SrFe2Al9 (P6/mmm)

The starting structure is that of SrNi2Al9 (P6/mmm), with Ni replaced by Fe.

VASP relaxed the atoms and the lattice in PBE, with PBE PAW potentials (Al, Fe_pv, Sr_sv), a 520 eV cutoff, Gaussian smearing of 0.1 eV and 4×4×7 k-points along the computed cell's own vectors. The spins are collinear and spin–orbit coupling is left out, so no moment has an orbital part. An atom's moment is the part within a sphere round it, so the atoms' moments needn't add up to the cell's.

Computing times, on virtual CPUs of a shared server
Method | k-points | Work | Runs | Total CPU time
PBE (VASP) | 4×4×7 | 1 cell of 12 atoms, relaxed | 7 | 2 h
A total includes any relaxation, mostly from another method's geometry, and further runs for band edges, spin states, other properties or references, whose cells and meshes can differ.

The PBE formation energy is against the pure elements, each relaxed by the same method, and has no fitted corrections. In a test on known compounds, such values lay typically 0.05 eV per atom from measured enthalpies, and over 0.18 in one case of ten. It doesn't show whether the crystal is stable against other compounds.

The crystal is hexagonal (P6/mmm). Its 12-atom cell in extended XYZ format, in Å:
12
Lattice="7.985 0 0 -3.9925 6.9152 0 0 0 3.8738" pbc="T T T"
Al 3.993 0 0
Al -1.996 3.458 0
Al 1.996 3.458 0
Al 0 2.964 1.937
Al 1.426 5.433 1.937
Al -1.426 5.433 1.937
Al 3.993 3.952 1.937
Al 5.418 1.482 1.937
Al 2.567 1.482 1.937
Fe 0 4.61 0
Fe 3.993 2.305 0
Sr 0 0 0

Spin moments in μB, in the same order of atoms:
PBE: 0.00 0.00 0.00 0.00 0.00 0.00 0.00 0.00 0.00 0.00 0.00 0.00

Net spin moment of the 12-atom cell: PBE gives 0.00 μB
Formation energy: PBE gives −0.308 eV/atom
Volume: PBE gives 17.83 Å³ per atom

In PBE the state given has no atom with a moment of 0.1 μB or more, and no gap or one of under 0.1 eV. Its spins started with sizes of 3 μB on Fe. The crystal was first relaxed from a start with parallel spins, and two other patterns of signs were then tried at that geometry. Both ended with much the same moments as the first. An order that wasn't tried may lie lower. The relaxation kept the symmetry of the atoms and their starting spins. Any distortions of under 0.02 Å were then averaged out.